Relaxed structures: Cu2Ag5In3

Biaxial strain was applied to Cu2Ag5In3 in the (001) plane. Positive strain is tensile. Indices refer to the conventional cell of the ordered crystal (Pm). The atoms and the rest of the lattice relaxed, so that the only stress is the imposed one.

Cu2Ag5In3 (Pm), relaxed in PBE:
{"group": "Pm", "cell": {"a": 6.648, "b": 3.136, "c": 9.391, "beta": 101.18}, "sites": [["Ag", "1a", 0.0087, 0, 0.0134], ["Ag", "1a", 0.6072, 0, 0.3505], ["Ag", "1a", 0.8218, 0, 0.7062], ["Ag", "1b", 0.1954, 0.5, 0.8066], ["Ag", "1b", 0.3669, 0.5, 0.1279], ["Cu", "1a", 0.164, 0, 0.3012], ["Cu", "1b", 0.8432, 0.5, 0.1993], ["In", "1a", 0.3933, 0, 0.5899], ["In", "1b", 0.6269, 0.5, 0.9172], ["In", "1b", 0.9728, 0.5, 0.4878]]}

Cu2Ag5In3 (Pm), -3% biaxial strain in the (001) plane, relaxed in PBE:
{"group": "Pm", "cell": {"a": 6.451, "b": 3.038, "c": 9.703, "beta": 100.01}, "sites": [["Ag", "1a", 0.0137, 0, 0.0157], ["Ag", "1a", 0.5969, 0, 0.3531], ["Ag", "1a", 0.8258, 0, 0.7069], ["Ag", "1b", 0.2007, 0.5, 0.8098], ["Ag", "1b", 0.378, 0.5, 0.1275], ["Cu", "1a", 0.1603, 0, 0.2976], ["Cu", "1b", 0.8346, 0.5, 0.1987], ["In", "1a", 0.3904, 0, 0.5906], ["In", "1b", 0.6327, 0.5, 0.9167], ["In", "1b", 0.9669, 0.5, 0.4835]]}

Cu2Ag5In3 (Pm), -1.5% biaxial strain in the (001) plane, relaxed in PBE:
{"group": "Pm", "cell": {"a": 6.551, "b": 3.085, "c": 9.545, "beta": 100.84}, "sites": [["Ag", "1a", 0.0107, 0, 0.0146], ["Ag", "1a", 0.6027, 0, 0.3521], ["Ag", "1a", 0.8232, 0, 0.707], ["Ag", "1b", 0.1975, 0.5, 0.8078], ["Ag", "1b", 0.3728, 0.5, 0.1272], ["Cu", "1a", 0.1632, 0, 0.2996], ["Cu", "1b", 0.8388, 0.5, 0.1993], ["In", "1a", 0.3916, 0, 0.5895], ["In", "1b", 0.6293, 0.5, 0.9168], ["In", "1b", 0.9702, 0.5, 0.4862]]}

Cu2Ag5In3 (Pm), +1.5% biaxial strain in the (001) plane, relaxed in PBE:
{"group": "Pm", "cell": {"a": 6.751, "b": 3.179, "c": 9.256, "beta": 101.42}, "sites": [["Ag", "1a", 0.0072, 0, 0.0121], ["Ag", "1a", 0.6118, 0, 0.3484], ["Ag", "1a", 0.8195, 0, 0.7051], ["Ag", "1b", 0.1935, 0.5, 0.8059], ["Ag", "1b", 0.3612, 0.5, 0.1292], ["Cu", "1a", 0.1641, 0, 0.3025], ["Cu", "1b", 0.8486, 0.5, 0.1994], ["In", "1a", 0.3948, 0, 0.5898], ["In", "1b", 0.624, 0.5, 0.9181], ["In", "1b", 0.9754, 0.5, 0.4895]]}

Cu2Ag5In3 (Pm), +3% biaxial strain in the (001) plane, relaxed in PBE:
{"group": "Pm", "cell": {"a": 6.851, "b": 3.226, "c": 9.113, "beta": 101.42}, "sites": [["Ag", "1a", 0.0067, 0, 0.0104], ["Ag", "1a", 0.6171, 0, 0.3441], ["Ag", "1a", 0.8163, 0, 0.7041], ["Ag", "1b", 0.1928, 0.5, 0.8056], ["Ag", "1b", 0.3546, 0.5, 0.1317], ["Cu", "1a", 0.1621, 0, 0.3042], ["Cu", "1b", 0.8561, 0.5, 0.1992], ["In", "1a", 0.3966, 0, 0.5887], ["In", "1b", 0.6211, 0.5, 0.9201], ["In", "1b", 0.9767, 0.5, 0.4919]]}

Cu2Ag5In3 (Pm), +3% biaxial strain in the (001) plane, other dimensions held, relaxed in PBE:
{"group": "Pm", "cell": {"a": 6.851, "b": 3.226, "c": 9.407, "beta": 101.54}, "sites": [["Ag", "1a", 0.0042, 0, 0.0121], ["Ag", "1a", 0.6136, 0, 0.3386], ["Ag", "1a", 0.8215, 0, 0.7081], ["Ag", "1b", 0.1931, 0.5, 0.8066], ["Ag", "1b", 0.3515, 0.5, 0.1299], ["Cu", "1a", 0.1628, 0, 0.3031], ["Cu", "1b", 0.8597, 0.5, 0.2017], ["In", "1a", 0.3985, 0, 0.5862], ["In", "1b", 0.6219, 0.5, 0.9228], ["In", "1b", 0.9733, 0.5, 0.491]]}
